Relaxed structures: HfSTe

The crystal structure of HfSTe was changed from R-3m to P21/m or P2/m. The composition was held, and the atoms and the lattice relaxed within each structure's symmetry.

HfSTe (P21/m), relaxed in r2SCAN+rVV10 (VASP):
{"group": "P2_1/m", "cell": {"a": 6.551, "b": 3.808, "c": 6.704, "beta": 95.37}, "sites": [["Hf", "2e", 0.2363, 0.75, 0.0025], ["S", "2e", 0.1073, 0.25, 0.204], ["Te", "2e", 0.3926, 0.25, 0.7288]]}

HfSTe (P21/m), relaxed in rev-vdW-DF2 (VASP):
{"group": "P2_1/m", "cell": {"a": 6.509, "b": 3.776, "c": 6.644, "beta": 95.62}, "sites": [["Hf", "2e", 0.2365, 0.75, 0.0032], ["S", "2e", 0.1086, 0.25, 0.2103], ["Te", "2e", 0.3908, 0.25, 0.7221]]}

HfSTe (P2/m), relaxed in r2SCAN+rVV10 (VASP):
{"group": "P2/m", "cell": {"a": 6.524, "b": 3.769, "c": 6.561, "beta": 96.52}, "sites": [["Hf", "1a", 0, 0, 0], ["Hf", "1e", 0.5, 0.5, 0], ["S", "2n", 0.192, 0.5, 0.2035], ["Te", "2m", 0.3018, 0, 0.7117]]}

HfSTe (P2/m), relaxed in rev-vdW-DF2 (VASP):
{"group": "P2/m", "cell": {"a": 6.492, "b": 3.724, "c": 6.51, "beta": 95.9}, "sites": [["Hf", "1a", 0, 0, 0], ["Hf", "1e", 0.5, 0.5, 0], ["S", "2n", 0.1909, 0.5, 0.2096], ["Te", "2m", 0.3032, 0, 0.7049]]}
